Crystal record: HfZrCu2SnSiP2 (Pmm2)

HfZrCu2SnSiP2 was derived from Hf2Cu2GeSiAs2 (P-4m2) by replacing Ge by Sn, then replacing As by P, then making a 1 + 1 superlattice of Hf and Zr (001) planes.

How was it computed?
Our DFT code relaxed the cell in r2SCAN, with our DFT code's soft PAW datasets, plane waves to 500 eV, Gaussian smearing of 0.1 eV. A copy was also relaxed with the hybrid HSE06 (our DFT code), PBEsol (our DFT code) and the machine-learned potential PET-MAD-S 1.6.

Computing times, on virtual CPUs of a shared AMD EPYC server
Method | k-points | One run
r2SCAN (our DFT code) | 11×11×4 | 2 min on 1 CPU
r2SCAN (VASP) | 11×11×4 | not given
PBEsol (our DFT code) | 11×11×4 | 1.7 min on 1 CPU
LAK (VASP) | 11×11×4 | not given
MS1 (VASP) | 11×11×4 | not given
HISS+SOC (our DFT code) | 6×6×3 | 4.2 min on 8 CPUs
HSE06 (our DFT code) | 10×10×4 | 1.9 min on 8 CPUs
PET-MAD-S 1.6 | n/a | under 1 s on 1 CPU
One run is the wall time to compute the 8-atom cell from scratch, at fixed geometry with those k-points, plus any analysis of its bands, orbitals and charges, which differs between methods.

The formation energy's elemental references include orthorhombic P. HSE06 tends to make a metal's bands too wide and its moments too large, so a GGA is often nearer to measurement. The density of states is a broadened average over interpolated bands, and can be 20% or more from the value at the Fermi level itself.

What does the calculation predict?
Property | Method and value
Formation energy (eV/atom) | r2SCAN gives −0.603, HSE06 gives −0.637, PBEsol gives −0.638, PET-MAD-S 1.6 gives −0.617
Volume per atom (Å³) | r2SCAN gives 16.18, HSE06 gives 16.17, PBEsol gives 15.76, PET-MAD-S 1.6 gives 16.19
Bulk modulus (GPa) | PET-MAD-S 1.6 gives 128
Density of states within 0.4 eV of E_F (states/eV per atom) | r2SCAN gives 0.17, HSE06 gives 0.13, PBEsol gives 0.19

It has no band gap in r2SCAN. It has none in HSE06 either.

What is known of its stability?
At 0 K, PET-MAD-S 1.6 finds no imaginary vibration in a supercell of 32 atoms.

Where are the atoms?
The crystal is orthorhombic (Pmm2). Its primitive cell in extended XYZ format, in Å:
8
Lattice="3.6889 0 0 0 3.6877 0 0 0 9.5141" pbc="T T T"
Si 0 0 4.79
Cu 0 0 9.502
Cu 1.844 1.844 9.501
Sn 1.844 1.844 4.769
P 1.844 0 7.924
P 0 1.844 1.558
Zr 1.844 0 2.479
Hf 0 1.844 7.048